Relaxed structures: Ca2MgTe2S

In Ca2MgTe2S, every Mg atom was replaced by Zn or Cd. Each began in the structure of Ca2MgTe2S, and the atoms and the lattice relaxed within its symmetry.

Ca2MgTe2S (Immm), relaxed in optB88-vdW (VASP):
{"group": "Immm", "cell": {"a": 4.169, "b": 6.203, "c": 12.734}, "sites": [["Ca", "4i", 0, 0, 0.3516], ["Mg", "2a", 0, 0, 0], ["S", "2d", 0, 0.5, 0], ["Te", "4j", 0, 0.5, 0.3406]]}

Ca2MgTe2S (Immm), relaxed in BEEF-vdW (VASP):
{"group": "Immm", "cell": {"a": 4.212, "b": 6.297, "c": 12.911}, "sites": [["Ca", "4i", 0, 0, 0.3525], ["Mg", "2a", 0, 0, 0], ["S", "2d", 0, 0.5, 0], ["Te", "4j", 0, 0.5, 0.342]]}

Ca2MgTe2S (Immm), relaxed in WC (SIESTA):
{"group": "Immm", "cell": {"a": 4.154, "b": 6.146, "c": 12.712}, "sites": [["Ca", "4i", 0, 0, 0.3521], ["Mg", "2a", 0, 0, 0], ["S", "2d", 0, 0.5, 0], ["Te", "4j", 0, 0.5, 0.3393]]}

Ca2ZnTe2S (Immm), unstable to distortion according to a learned potential, relaxed in PBEsol (our DFT code):
{"group": "Immm", "cell": {"a": 4.046, "b": 6.23, "c": 12.491}, "sites": [["Ca", "4i", 0, 0, 0.352], ["S", "2d", 0, 0.5, 0], ["Te", "4j", 0, 0.5, 0.3484], ["Zn", "2a", 0, 0, 0]]}

Ca2ZnTe2S (Immm), unstable to distortion according to a learned potential, relaxed in optB88-vdW (VASP):
{"group": "Immm", "cell": {"a": 4.099, "b": 6.297, "c": 12.623}, "sites": [["Ca", "4i", 0, 0, 0.3529], ["S", "2d", 0, 0.5, 0], ["Te", "4j", 0, 0.5, 0.3463], ["Zn", "2a", 0, 0, 0]]}

Ca2ZnTe2S (Immm), unstable to distortion according to a learned potential, relaxed in BEEF-vdW (VASP):
{"group": "Immm", "cell": {"a": 4.137, "b": 6.427, "c": 12.793}, "sites": [["Ca", "4i", 0, 0, 0.354], ["S", "2d", 0, 0.5, 0], ["Te", "4j", 0, 0.5, 0.3476], ["Zn", "2a", 0, 0, 0]]}

Ca2ZnTe2S (Immm), unstable to distortion according to a learned potential, relaxed in WC (SIESTA):
{"group": "Immm", "cell": {"a": 4.067, "b": 6.213, "c": 12.565}, "sites": [["Ca", "4i", 0, 0, 0.3524], ["S", "2d", 0, 0.5, 0], ["Te", "4j", 0, 0.5, 0.3469], ["Zn", "2a", 0, 0, 0]]}

Ca2CdTe2S (Immm), unstable to distortion according to a learned potential, relaxed in PBEsol (our DFT code):
{"group": "Immm", "cell": {"a": 4.165, "b": 6.203, "c": 12.707}, "sites": [["Ca", "4i", 0, 0, 0.3539], ["Cd", "2a", 0, 0, 0], ["S", "2d", 0, 0.5, 0], ["Te", "4j", 0, 0.5, 0.3383]]}

Ca2CdTe2S (Immm), unstable to distortion according to a learned potential, relaxed in optB88-vdW (VASP):
{"group": "Immm", "cell": {"a": 4.216, "b": 6.267, "c": 12.849}, "sites": [["Ca", "4i", 0, 0, 0.3545], ["Cd", "2a", 0, 0, 0], ["S", "2d", 0, 0.5, 0], ["Te", "4j", 0, 0.5, 0.3365]]}

Ca2CdTe2S (Immm), unstable to distortion according to a learned potential, relaxed in BEEF-vdW (VASP):
{"group": "Immm", "cell": {"a": 4.26, "b": 6.378, "c": 13.035}, "sites": [["Ca", "4i", 0, 0, 0.3552], ["Cd", "2a", 0, 0, 0], ["S", "2d", 0, 0.5, 0], ["Te", "4j", 0, 0.5, 0.3377]]}

Ca2CdTe2S (Immm), unstable to distortion according to a learned potential, relaxed in WC (SIESTA):
{"group": "Immm", "cell": {"a": 4.178, "b": 6.186, "c": 12.773}, "sites": [["Ca", "4i", 0, 0, 0.3545], ["Cd", "2a", 0, 0, 0], ["S", "2d", 0, 0.5, 0], ["Te", "4j", 0, 0.5, 0.3376]]}

Ca2CdTe2S (Immm), held on the lattice of Ca2MgTe2S, relaxed in r2SCAN (our DFT code):
{"group": "Immm", "cell": {"a": 4.176, "b": 6.229, "c": 12.764}, "sites": [["Ca", "4i", 0, 0, 0.3533], ["Cd", "2a", 0, 0, 0], ["S", "2d", 0, 0.5, 0], ["Te", "4j", 0, 0.5, 0.338]]}

Ca2CdTe2S (Immm), held on the lattice of Ca2MgTe2S, relaxed in PBEsol (our DFT code):
{"group": "Immm", "cell": {"a": 4.137, "b": 6.142, "c": 12.636}, "sites": [["Ca", "4i", 0, 0, 0.3536], ["Cd", "2a", 0, 0, 0], ["S", "2d", 0, 0.5, 0], ["Te", "4j", 0, 0.5, 0.3377]]}

Ca2CdTe2S (Immm), held on the lattice of Ca2MgTe2S, relaxed in optB88-vdW (VASP):
{"group": "Immm", "cell": {"a": 4.169, "b": 6.203, "c": 12.735}, "sites": [["Ca", "4i", 0, 0, 0.3541], ["Cd", "2a", 0, 0, 0], ["S", "2d", 0, 0.5, 0], ["Te", "4j", 0, 0.5, 0.3359]]}

Ca2CdTe2S (Immm), held on the lattice of Ca2MgTe2S, relaxed in BEEF-vdW (VASP):
{"group": "Immm", "cell": {"a": 4.21, "b": 6.297, "c": 12.915}, "sites": [["Ca", "4i", 0, 0, 0.3548], ["Cd", "2a", 0, 0, 0], ["S", "2d", 0, 0.5, 0], ["Te", "4j", 0, 0.5, 0.3369]]}

Ca2CdTe2S (Immm), held on the lattice of Ca2MgTe2S, relaxed in WC (SIESTA):
{"group": "Immm", "cell": {"a": 4.154, "b": 6.146, "c": 12.712}, "sites": [["Ca", "4i", 0, 0, 0.3544], ["Cd", "2a", 0, 0, 0], ["S", "2d", 0, 0.5, 0], ["Te", "4j", 0, 0.5, 0.3372]]}
